Relaxed structures: Ti2Co3Al

In Ti2Co3Al, every Ti atom was replaced by Nb, Ta or W. Each began in the structure of Ti2Co3Al, and the atoms and the lattice relaxed within its symmetry.

Ti2Co3Al (P4/mmm), spin-polarized, relaxed in r2SCAN (VASP):
{"group": "P4/mmm", "cell": {"a": 2.943, "c": 8.795}, "sites": [["Al", "1b", 0, 0, 0.5], ["Co", "1c", 0.5, 0.5, 0], ["Co", "2h", 0.5, 0.5, 0.3354], ["Ti", "2g", 0, 0, 0.1733]]}

Ti2Co3Al (P4/mmm), spin-polarized, relaxed in TM (VASP):
{"group": "P4/mmm", "cell": {"a": 2.927, "c": 8.751}, "sites": [["Al", "1b", 0, 0, 0.5], ["Co", "1c", 0.5, 0.5, 0], ["Co", "2h", 0.5, 0.5, 0.3367], ["Ti", "2g", 0, 0, 0.1731]]}

Nb2Co3Al (P4/mmm), relaxed in PBEsol (VASP):
{"group": "P4/mmm", "cell": {"a": 2.769, "c": 10.02}, "sites": [["Al", "1b", 0, 0, 0.5], ["Co", "1c", 0.5, 0.5, 0], ["Co", "2h", 0.5, 0.5, 0.354], ["Nb", "2g", 0, 0, 0.178]]}

Nb2Co3Al (P4/mmm), relaxed in TM (VASP):
{"group": "P4/mmm", "cell": {"a": 2.773, "c": 10.07}, "sites": [["Al", "1b", 0, 0, 0.5], ["Co", "1c", 0.5, 0.5, 0], ["Co", "2h", 0.5, 0.5, 0.3558], ["Nb", "2g", 0, 0, 0.1788]]}

Ta2Co3Al (P4/mmm), relaxed in PBEsol (VASP):
{"group": "P4/mmm", "cell": {"a": 2.787, "c": 9.936}, "sites": [["Al", "1b", 0, 0, 0.5], ["Co", "1c", 0.5, 0.5, 0], ["Co", "2h", 0.5, 0.5, 0.3531], ["Ta", "2g", 0, 0, 0.1777]]}

Ta2Co3Al (P4/mmm), relaxed in TM (VASP):
{"group": "P4/mmm", "cell": {"a": 2.788, "c": 9.985}, "sites": [["Al", "1b", 0, 0, 0.5], ["Co", "1c", 0.5, 0.5, 0], ["Co", "2h", 0.5, 0.5, 0.3547], ["Ta", "2g", 0, 0, 0.1783]]}

W2Co3Al (P4/mmm), relaxed in PBEsol (VASP):
{"group": "P4/mmm", "cell": {"a": 2.677, "c": 10.214}, "sites": [["Al", "1b", 0, 0, 0.5], ["Co", "1c", 0.5, 0.5, 0], ["Co", "2h", 0.5, 0.5, 0.3501], ["W", "2g", 0, 0, 0.1771]]}

W2Co3Al (P4/mmm), relaxed in TM (VASP):
{"group": "P4/mmm", "cell": {"a": 2.683, "c": 10.232}, "sites": [["Al", "1b", 0, 0, 0.5], ["Co", "1c", 0.5, 0.5, 0], ["Co", "2h", 0.5, 0.5, 0.3517], ["W", "2g", 0, 0, 0.1776]]}

W2Co3Al (P4/mmm), held on the lattice of Ti2Co3Al, spin-polarized, relaxed in r2SCAN (VASP):
{"group": "P4/mmm", "cell": {"a": 2.943, "c": 8.794}, "sites": [["Al", "1b", 0, 0, 0.5], ["Co", "1c", 0.5, 0.5, 0], ["Co", "2h", 0.5, 0.5, 0.3394], ["W", "2g", 0, 0, 0.1736]]}

W2Co3Al (P4/mmm), held on the lattice of Ti2Co3Al, spin-polarized, relaxed in PBEsol (VASP):
{"group": "P4/mmm", "cell": {"a": 2.906, "c": 8.719}, "sites": [["Al", "1b", 0, 0, 0.5], ["Co", "1c", 0.5, 0.5, 0], ["Co", "2h", 0.5, 0.5, 0.3427], ["W", "2g", 0, 0, 0.1728]]}

W2Co3Al (P4/mmm), held on the lattice of Ti2Co3Al, spin-polarized, relaxed in TM (VASP):
{"group": "P4/mmm", "cell": {"a": 2.927, "c": 8.753}, "sites": [["Al", "1b", 0, 0, 0.5], ["Co", "1c", 0.5, 0.5, 0], ["Co", "2h", 0.5, 0.5, 0.3418], ["W", "2g", 0, 0, 0.1742]]}
